Orthorhombic W2VN3 from first principles

W2VN3 was built from Nb2VN3 (Immm; itself made from NbN by substitution) by replacing Nb by W.

Method
The geometry is from PBEsol (VASP, 520 eV cutoff) under symmetry constraints. Single-point runs followed with rSCAN (VASP). Values from the machine-learned potential MACE-MPA-0 follow a separate relaxation.

Computing times, on virtual CPUs of a shared server
Method | k-points | One run
PBEsol (VASP) | 12×12×12 | 5.1 min on 4 CPUs
rSCAN (VASP) | 12×12×12 | 3.9 min on 8 CPUs
MACE-MPA-0 | n/a | under 1 s on 1 CPU
One run is the wall time to compute the 6-atom cell from scratch, at fixed geometry with those k-points, plus any analysis of its bands, orbitals and charges, which differs between methods.

A machine-learned potential finds that this structure, once disturbed, distorts and gains at least 148 meV per atom. The density of states is a broadened average over interpolated bands, and can be 20% or more from the value at the Fermi level itself. Bulk W2VN3 was computed with parallel spins. At its relaxed geometry under PBEsol, one antiparallel start ends about 15 meV per magnetic atom lower, so the moment, gap and stability given are not the ground state's.

Structure
The crystal is orthorhombic (Immm). Its primitive cell in JSON:
{"lattice_angstrom": [[-2.8596, 0.0, 0.0], [0.0, 4.2063, 0.0], [1.4298, -2.1032, -4.8005]], "species": ["N", "N", "N", "V", "W", "W"], "fractional": [[0.0, 0.0, 0.0], [0.3491, 0.3491, 0.6983], [0.6509, 0.6509, 0.3017], [0.0, 0.5, 0.0], [0.6794, 0.1794, 0.3589], [0.3206, 0.8206, 0.6411]]}

Properties
Property | Method and value
Formation energy (eV/atom) | PBEsol gives −0.402, MACE-MPA-0 gives −0.354
Spin moment per atom (μB) | PBEsol gives 0.26, rSCAN gives 0.35
Volume per atom (Å³) | PBEsol gives 9.62, MACE-MPA-0 gives 9.80
Density of states at E_F (states/eV per atom) | PBEsol gives 0.69, rSCAN gives 0.50

It has no band gap in PBEsol, and the states at the Fermi level are mainly V d and W d.

Stability
At 0 K, MACE-MPA-0 finds it unstable against strain.